Relaxed structures: MgZnO2

Biaxial strain was applied to MgZnO2 in the (10-10) plane. Positive strain is tensile. The atoms and the rest of the lattice relaxed, so that the only stress is the imposed one.

MgZnO2 (P-6m2), relaxed in PBE+U (VASP):
{"group": "P-6m2", "cell": {"a": 3.48, "c": 4.289}, "sites": [["Mg", "1a", 0, 0, 0], ["O", "1b", 0, 0, 0.5], ["O", "1c", "1/3", "2/3", 0], ["Zn", "1d", "1/3", "2/3", 0.5]]}

MgZnO2 (P-6m2), relaxed in r2SCAN+D3(BJ) (VASP):
{"group": "P-6m2", "cell": {"a": 3.459, "c": 4.256}, "sites": [["Mg", "1a", 0, 0, 0], ["O", "1b", 0, 0, 0.5], ["O", "1c", "1/3", "2/3", 0], ["Zn", "1d", "1/3", "2/3", 0.5]]}

MgZnO2 (P-6m2), -0.75% biaxial strain in the (10-10) plane, relaxed in PBEsol (GPAW):
{"group": "Amm2", "cell": {"a": 4.244, "b": 3.45, "c": 6.076}, "sites": [["Mg", "2a", 0, 0, 0.3344], ["O", "2a", 0, 0, 0.6652], ["O", "2b", 0.5, 0, 0.3349], ["Zn", "2b", 0.5, 0, 0.6655]]}

MgZnO2 (P-6m2), -0.75% biaxial strain in the (10-10) plane, relaxed in PBE+U (VASP):
{"group": "Amm2", "cell": {"a": 4.257, "b": 3.454, "c": 6.08}, "sites": [["Mg", "2a", 0, 0, 0.3343], ["O", "2a", 0, 0, 0.6652], ["O", "2b", 0.5, 0, 0.3348], ["Zn", "2b", 0.5, 0, 0.6656]]}

MgZnO2 (P-6m2), -0.75% biaxial strain in the (10-10) plane, relaxed in r2SCAN+D3(BJ) (VASP):
{"group": "Amm2", "cell": {"a": 4.224, "b": 3.434, "c": 6.047}, "sites": [["Mg", "2a", 0, 0, 0.3344], ["O", "2a", 0, 0, 0.6652], ["O", "2b", 0.5, 0, 0.335], ["Zn", "2b", 0.5, 0, 0.6655]]}

MgZnO2 (P-6m2), -1.5% biaxial strain in the (10-10) plane, relaxed in PBEsol (GPAW):
{"group": "Amm2", "cell": {"a": 4.212, "b": 3.424, "c": 6.132}, "sites": [["Mg", "2a", 0, 0, 0.3354], ["O", "2a", 0, 0, 0.6637], ["O", "2b", 0.5, 0, 0.3365], ["Zn", "2b", 0.5, 0, 0.6644]]}

MgZnO2 (P-6m2), -1.5% biaxial strain in the (10-10) plane, relaxed in PBE+U (VASP):
{"group": "Amm2", "cell": {"a": 4.224, "b": 3.428, "c": 6.132}, "sites": [["Mg", "2a", 0, 0, 0.3353], ["O", "2a", 0, 0, 0.6638], ["O", "2b", 0.5, 0, 0.3363], ["Zn", "2b", 0.5, 0, 0.6646]]}

MgZnO2 (P-6m2), -1.5% biaxial strain in the (10-10) plane, relaxed in r2SCAN+D3(BJ) (VASP):
{"group": "Amm2", "cell": {"a": 4.192, "b": 3.408, "c": 6.101}, "sites": [["Mg", "2a", 0, 0, 0.3354], ["O", "2a", 0, 0, 0.6637], ["O", "2b", 0.5, 0, 0.3366], ["Zn", "2b", 0.5, 0, 0.6643]]}

MgZnO2 (P-6m2), -2.25% biaxial strain in the (10-10) plane, relaxed in PBEsol (GPAW):
{"group": "Amm2", "cell": {"a": 4.18, "b": 3.398, "c": 6.188}, "sites": [["Mg", "2a", 0, 0, 0.3364], ["O", "2a", 0, 0, 0.6624], ["O", "2b", 0.5, 0, 0.338], ["Zn", "2b", 0.5, 0, 0.6632]]}

MgZnO2 (P-6m2), -2.25% biaxial strain in the (10-10) plane, relaxed in PBE+U (VASP):
{"group": "Amm2", "cell": {"a": 4.192, "b": 3.402, "c": 6.185}, "sites": [["Mg", "2a", 0, 0, 0.3363], ["O", "2a", 0, 0, 0.6624], ["O", "2b", 0.5, 0, 0.3377], ["Zn", "2b", 0.5, 0, 0.6636]]}

MgZnO2 (P-6m2), -2.25% biaxial strain in the (10-10) plane, relaxed in r2SCAN+D3(BJ) (VASP):
{"group": "Amm2", "cell": {"a": 4.16, "b": 3.382, "c": 6.158}, "sites": [["Mg", "2a", 0, 0, 0.3365], ["O", "2a", 0, 0, 0.6625], ["O", "2b", 0.5, 0, 0.3381], ["Zn", "2b", 0.5, 0, 0.6629]]}

MgZnO2 (P-6m2), -2.25% biaxial strain in the (10-10) plane, other dimensions held, relaxed in PBEsol (GPAW):
{"group": "Amm2", "cell": {"a": 4.18, "b": 3.398, "c": 6.021}, "sites": [["Mg", "2a", 0, 0, 0.3349], ["O", "2a", 0, 0, 0.6646], ["O", "2b", 0.5, 0, 0.3356], ["Zn", "2b", 0.5, 0, 0.665]]}

MgZnO2 (P-6m2), -2.25% biaxial strain in the (10-10) plane, other dimensions held, relaxed in PBE+U (VASP):
{"group": "Amm2", "cell": {"a": 4.192, "b": 3.402, "c": 6.027}, "sites": [["Mg", "2a", 0, 0, 0.3348], ["O", "2a", 0, 0, 0.6645], ["O", "2b", 0.5, 0, 0.3355], ["Zn", "2b", 0.5, 0, 0.6651]]}

MgZnO2 (P-6m2), -2.25% biaxial strain in the (10-10) plane, other dimensions held, relaxed in r2SCAN+D3(BJ) (VASP):
{"group": "Amm2", "cell": {"a": 4.16, "b": 3.382, "c": 5.992}, "sites": [["Mg", "2a", 0, 0, 0.3351], ["O", "2a", 0, 0, 0.6648], ["O", "2b", 0.5, 0, 0.3355], ["Zn", "2b", 0.5, 0, 0.6646]]}
